Computed properties of In5GaAl2N2P6 (Cm)

This crystal was built from Ga3AlNAs3 (R3m; itself made from GaAs by substitution) by replacing As by P, then replacing 83.3% of the Ga by In in an ordered pattern.

The geometry is from r2SCAN (VASP, 520 eV cutoff) under symmetry constraints. Values from PBEsol (VASP) and the machine-learned potential PET-OMAD-S follow a separate relaxation.

Computing times, on virtual CPUs of a shared Intel Xeon server
Method | k-points | One run
r2SCAN (VASP) | 7×4×7 | 3.6 min on 16 CPUs
PBEsol (VASP) | 7×4×7 | 3.3 min on 12 CPUs
HSE06 (VASP) | 4×2×4 | 18 min on 16 CPUs
PET-OMAD-S | n/a | under 1 s on 1 CPU
One run is the wall time to compute the 16-atom cell from scratch, at fixed geometry with those k-points, plus any analysis of its bands, orbitals and charges, which differs between methods.

The formation energy's elemental references include orthorhombic P.

The crystal is monoclinic (Cm). Its primitive cell in POSCAR format:
In5GaAl2N2P6
1.0
-3.8938 0 0
0 -6.7646 -0.0043
1.9469 1.1356 12.7647
N Al In Ga P
2 2 5 1 6
Direct
0.1545 0.7184 0.3089
0.6603 0.2205 0.3206
0.0028 0.0017 0.0056
0.5057 0.5009 0.0115
0.3705 0.1272 0.741
0.8734 0.6207 0.7468
0.2394 0.7481 0.4788
0.1354 0.3778 0.2709
0.6334 0.8786 0.2668
0.7367 0.2459 0.4735
0.4139 0.469 0.8279
0.9103 0.9711 0.8207
0.2712 0.108 0.5423
0.7746 0.5734 0.5493
0.0349 0.3424 0.0698
0.5329 0.8462 0.0658

Formation energy (eV/atom): r2SCAN gives −0.326, PBEsol gives −0.190, PET-OMAD-S gives −0.191
Volume per atom (Å³): r2SCAN gives 21.01, PBEsol gives 20.83, PET-OMAD-S gives 20.84
Bulk modulus (GPa): PET-OMAD-S gives 81

It has no band gap in r2SCAN.

At 0 K, PET-OMAD-S finds no imaginary vibration in a supercell of 64 atoms. Its r2SCAN energy of mixing from Ga3AlNP3 and In3AlNP3 in the R3m structure is −24 meV/atom.